Relaxed structures: Ba4SrAu

In Ba4SrAu, one Au atom in 4 was replaced by Ga or Pd. All runs used one cell of 24 atoms, in which the atoms and the lattice relaxed.

Ba4SrAu (P21/m), relaxed in PBEsol:
{"group": "P2_1/m", "cell": {"a": 6.968, "b": 8.32, "c": 10.429, "beta": 101.41}, "sites": [["Au", "2e", 0.3571, 0.25, 0.0447], ["Ba", "2e", 0.1125, 0.75, 0.0535], ["Ba", "2e", 0.2069, 0.25, 0.3268], ["Ba", "4f", 0.3548, 0.014, 0.7963], ["Sr", "2e", 0.2334, 0.75, 0.4408]]}

Ba4SrAu (P21/m), relaxed in r2SCAN+D3(BJ)-ATM:
{"group": "P2_1/m", "cell": {"a": 7.049, "b": 8.704, "c": 10.452, "beta": 101.09}, "sites": [["Au", "2e", 0.3768, 0.25, 0.0453], ["Ba", "2e", 0.1009, 0.75, 0.0397], ["Ba", "2e", 0.2225, 0.25, 0.3347], ["Ba", "4f", 0.3575, 0.0193, 0.7934], ["Sr", "2e", 0.214, 0.75, 0.4347]]}

Ba4SrAu (P21/m), relaxed in HISS:
{"group": "P2_1/m", "cell": {"a": 7.127, "b": 8.973, "c": 10.592, "beta": 101.25}, "sites": [["Au", "2e", 0.3988, 0.25, 0.0429], ["Ba", "2e", 0.0886, 0.75, 0.0324], ["Ba", "2e", 0.2222, 0.25, 0.3406], ["Ba", "4f", 0.3621, 0.0191, 0.7937], ["Sr", "2e", 0.2086, 0.75, 0.4286]]}

Ba4SrAu (P21/m), relaxed in HSE06:
{"group": "P2_1/m", "cell": {"a": 7.118, "b": 8.893, "c": 10.587, "beta": 101.1}, "sites": [["Au", "2e", 0.3898, 0.25, 0.0431], ["Ba", "2e", 0.0957, 0.75, 0.0384], ["Ba", "2e", 0.2177, 0.25, 0.3364], ["Ba", "4f", 0.3611, 0.0181, 0.795], ["Sr", "2e", 0.2135, 0.75, 0.433]]}

Ga substituting for Au in Ba4SrAu (P21/m), 1 in 4, spin-polarized, relaxed in r2SCAN (doubtful: the cells may be in different spin or electronic states, so their differences needn't come from the stated change):
24
Lattice="-7.2239 8.6963 0.013 -7.2239 -8.6963 0.013 5.0552 0 10.3136" pbc="T T T"
Ba -6.467 -6.522 0.381
Au -4.719 -2.254 0.49
Au -11.943 -2.094 0.503
Ba -6.616 2.174 0.488
Ba -3.037 -4.483 2.188
Ba -10.261 0.135 2.201
Ba -3.094 0.145 2.153
Ba -3.094 4.203 2.153
Ba -6.37 -2.166 3.508
Ba -6.37 6.514 3.508
Sr -6.695 -6.522 4.493
Sr -6.612 2.174 4.598
Sr -2.728 -2.111 5.796
Sr -2.728 6.459 5.796
Ba -3.015 -6.522 6.768
Ba -3.017 2.174 6.862
Ba -6.429 -4.205 8.223
Ba -6.235 -0.159 8.159
Ba 0.795 -0.143 8.21
Ba -6.235 4.508 8.159
Ga 2.601 2.174 9.794
Ba -2.838 -2.354 9.864
Au -4.763 2.174 9.916
Ba -2.838 6.702 9.864

Ga substituting for Au in Ba4SrAu (P21/m), 1 in 4, spin-polarized, relaxed in PBEsol:
24
Lattice="-6.8893 8.3601 0.0027 -6.8893 -8.3601 0.0027 4.8356 0 10.2675" pbc="T T T"
Au -11.366 -2.108 0.448
Au -4.476 -2.072 0.446
Ba -6.258 -6.27 0.511
Ba -6.139 2.09 0.513
Ba -2.848 -4.304 2.076
Ba -9.738 0.124 2.079
Ba -2.843 0.135 2.231
Ba -2.843 4.045 2.231
Ba -6.101 -2.082 3.347
Ba -6.101 6.262 3.347
Sr -6.159 -6.27 4.468
Sr -6.33 2.09 4.53
Sr -2.708 -2.166 5.785
Sr -2.708 6.346 5.785
Ba -2.827 2.09 6.845
Ba -2.865 -6.27 6.971
Ba -6.129 -4.024 8.074
Ba 0.76 -0.156 8.071
Ba -6.051 -0.103 8.177
Ba -6.051 4.283 8.177
Ba -2.759 -2.193 9.771
Au -4.375 2.09 9.793
Ga 2.361 2.09 9.826
Ba -2.759 6.374 9.771

Ga substituting for Au in Ba4SrAu (P21/m), 1 in 4, spin-polarized, relaxed in r2SCAN+D3(BJ)-ATM (doubtful: the cells may be in different spin or electronic states, so their differences needn't come from the stated change):
24
Lattice="-7.1506 8.6256 0.0125 -7.1506 -8.6256 0.0125 5.0044 0 10.2242" pbc="T T T"
Ba -6.375 -6.469 0.359
Au -4.664 -2.231 0.485
Au -11.815 -2.082 0.497
Ba -6.517 2.156 0.477
Ba -2.993 -4.452 2.187
Ba -10.143 0.139 2.2
Ba -3.059 0.149 2.164
Ba -3.059 4.164 2.164
Ba -6.306 -2.151 3.495
Ba -6.306 6.464 3.495
Sr -6.631 -6.469 4.437
Sr -6.555 2.156 4.55
Sr -2.696 -2.101 5.756
Sr -2.696 6.414 5.756
Ba -2.989 -6.469 6.689
Ba -2.988 2.156 6.785
Ba -6.371 -4.166 8.127
Ba -6.181 -0.169 8.065
Ba 0.779 -0.146 8.114
Ba -6.181 4.482 8.065
Ga 2.572 2.156 9.713
Ba -2.841 -2.336 9.795
Au -4.707 2.156 9.82
Ba -2.841 6.649 9.795

Pd substituting for Au in Ba4SrAu (P21/m), 1 in 4, relaxed in r2SCAN:
24
Lattice="-7.125 8.6826 -0.0156 -7.125 -8.6826 -0.0156 5.0285 0 10.4109" pbc="T T T"
Ba -6.731 -6.512 0.441
Au -11.694 -2.166 0.44
Au -4.569 -2.175 0.455
Ba -6.376 2.171 0.464
Ba -2.973 -4.52 2.047
Ba -10.098 0.178 2.032
Ba -3.012 0.154 2.13
Ba -3.012 4.187 2.13
Ba -6.26 -2.204 3.439
Ba -6.26 6.545 3.439
Sr -6.388 -6.512 4.511
Sr -6.644 2.171 4.558
Sr -2.697 -2.275 5.828
Sr -2.697 6.616 5.828
Ba -2.916 2.171 6.868
Ba -3.005 -6.512 7.03
Ba -6.184 -4.199 8.296
Ba -6.244 -0.102 8.29
Ba 0.941 -0.142 8.311
Ba -6.244 4.444 8.29
Au -4.454 2.171 9.845
Ba -2.705 -2.113 9.917
Ba -2.705 6.454 9.917
Pd 2.271 2.171 10.051

Pd substituting for Au in Ba4SrAu (P21/m), 1 in 4, relaxed in PBEsol:
24
Lattice="-6.9542 8.2609 -0.0015 -6.9542 -8.2609 -0.0015 4.8877 0 10.273" pbc="T T T"
Au -11.541 -2.072 0.457
Au -4.586 -2.058 0.458
Ba -6.403 -6.196 0.574
Ba -6.219 2.065 0.558
Ba -2.873 -4.252 2.055
Ba -9.827 0.122 2.053
Ba -2.888 0.122 2.1
Ba -2.888 4.008 2.1
Ba -6.189 -2.08 3.34
Ba -6.189 6.211 3.34
Sr -6.127 -6.196 4.535
Sr -6.354 2.065 4.53
Sr -2.777 -2.135 5.727
Sr -2.777 6.266 5.727
Ba -2.822 2.065 6.856
Ba -2.857 -6.196 7.057
Ba -6.108 -4.048 8.196
Ba -6.14 -0.098 8.178
Ba 0.847 -0.082 8.197
Ba -6.14 4.228 8.178
Ba -2.738 -2.063 9.694
Ba -2.738 6.193 9.694
Au -4.352 2.065 9.76
Pd 2.435 2.065 9.873

Pd substituting for Au in Ba4SrAu (P21/m), 1 in 4, relaxed in r2SCAN+D3(BJ)-ATM:
24
Lattice="-7.0616 8.6354 -0.0047 -7.0616 -8.6354 -0.0047 4.9681 0 10.2789" pbc="T T T"
Ba -6.669 -6.477 0.381
Au -11.561 -2.161 0.451
Au -4.499 -2.157 0.456
Ba -6.299 2.159 0.451
Ba -2.952 -4.504 2.06
Ba -10.014 0.186 2.055
Ba -2.974 0.161 2.147
Ba -2.974 4.156 2.147
Ba -6.185 -2.188 3.441
Ba -6.185 6.506 3.441
Sr -6.374 -6.477 4.427
Sr -6.591 2.159 4.502
Sr -2.662 -2.255 5.788
Sr -2.662 6.573 5.788
Ba -2.915 2.159 6.769
Ba -3.019 -6.477 6.888
Ba -6.15 -4.167 8.172
Ba 0.911 -0.151 8.177
Ba -6.206 -0.115 8.171
Ba -6.206 4.433 8.171
Au -4.438 2.159 9.734
Ba -2.723 -2.088 9.848
Ba -2.723 6.406 9.848
Pd 2.209 2.159 9.922

Pd substituting for Au in Ba4SrAu (P21/m), 1 in 4, relaxed in HSE06:
24
Lattice="-7.0857 8.8573 0.0348 -7.0857 -8.8573 0.0348 4.9269 0 10.4577" pbc="T T T"
Ba -6.889 -6.643 0.225
Au -4.35 -2.205 0.447
Au -11.436 -2.224 0.482
Ba -6.399 2.214 0.501
Ba -3.044 -4.614 2.144
Ba -10.129 0.186 2.179
Ba -2.998 0.131 2.264
Ba -2.998 4.298 2.264
Ba -6.266 -2.224 3.606
Ba -6.266 6.652 3.606
Sr -6.533 -6.643 4.41
Sr -6.45 2.214 4.57
Sr -2.723 -2.252 6.013
Sr -2.723 6.681 6.013
Ba -2.969 -6.643 6.667
Ba -2.924 2.214 6.995
Ba -6.248 -0.143 8.34
Ba 0.938 -0.094 8.347
Ba -6.248 4.572 8.34
Ba -6.148 -4.335 8.382
Au -4.6 2.214 9.96
Ba -2.716 -2.121 10.139
Ba -2.716 6.549 10.139
Pd 1.902 2.214 10.297
